Ca2Rh2Zn (C2/c)

The starting structure is a calculated one, made by putting other elements into a structure from the Materials Project or the Crystallography Open Database and relaxing it with the learned potential PET-OMat.

How was it computed?
The geometry is from r2SCAN (our DFT code, 500 eV cutoff) under symmetry constraints. Single-point runs followed with the hybrid HSE06 (our DFT code). Values from PBEsol (our DFT code) follow a separate relaxation.

Computing times, on virtual CPUs of a shared AMD EPYC server
Method | k-points | One run
r2SCAN (our DFT code) | 7×7×4 | 1.9 min on 1 CPU
r2SCAN (VASP) | 7×7×4 | not given
PBEsol (our DFT code) | 7×7×4 | 73 s on 1 CPU
r2SCAN (our DFT code, second run) | 7×7×4 | 59 s on 1 CPU
HSE06 (our DFT code) | 7×7×4 | 52 s on 12 CPUs
PBEsol+DMFT (w2dynamics) | 8×8×4 | not given
One run is the wall time to compute the 10-atom cell from scratch, at fixed geometry with those k-points, plus any analysis of its bands, orbitals and charges, which differs between methods. DMFT's k-points and times are for primitive cells, which can have fewer atoms, and one run covers its bands and all the iterations of its loop.

HSE06 tends to make a metal's bands too wide and its moments too large, so a GGA is often nearer to measurement. The density of states is a broadened average over interpolated bands, and can be 20% or more from the value at the Fermi level itself.

Where are the atoms?
The crystal is monoclinic (C2/c). Its primitive cell in POSCAR format:
Ca2Rh2Zn
1.0
4.893 -2.7791 0.0054
4.893 2.7791 0.0054
-1.7928 0 7.4712
Ca Zn Rh
4 2 4
Direct
0.007 0.2885 0.6467
0.993 0.7115 0.3533
0.7115 0.993 0.8533
0.2885 0.007 0.1467
0.3872 0.6128 0.75
0.6128 0.3872 0.25
0.7759 0.4901 0.0075
0.2241 0.5099 0.9925
0.5099 0.2241 0.4925
0.4901 0.7759 0.5075

What does the calculation predict?
Formation energy (eV/atom): r2SCAN gives −0.464, PBEsol gives −0.386
Volume per atom (Å³): r2SCAN gives 20.32, PBEsol gives 19.86
Bulk modulus (GPa): PBEsol gives 76
Density of states at E_F (states/eV per atom): r2SCAN gives 0.58, HSE06 gives 0.36, PBEsol gives 0.69
Shear modulus (GPa): PBEsol gives 27
Debye temperature from elasticity (K): PBEsol gives 266

It has no band gap in r2SCAN, and the states at the Fermi level are mainly Rh d. It has none in HSE06 either. Dynamical mean-field theory (PBEsol+DMFT in w2dynamics; U = 4.5 eV and J = 0.67 eV on Rh d) describes the paramagnet at 600 K. Such results depend on U and J. The paramagnet is a Fermi liquid. It has a mass enhancement of 1.1 and no large unscreened d moment.

What is known of its stability?
At 0 K, PBEsol finds no imaginary vibration at the zone centre.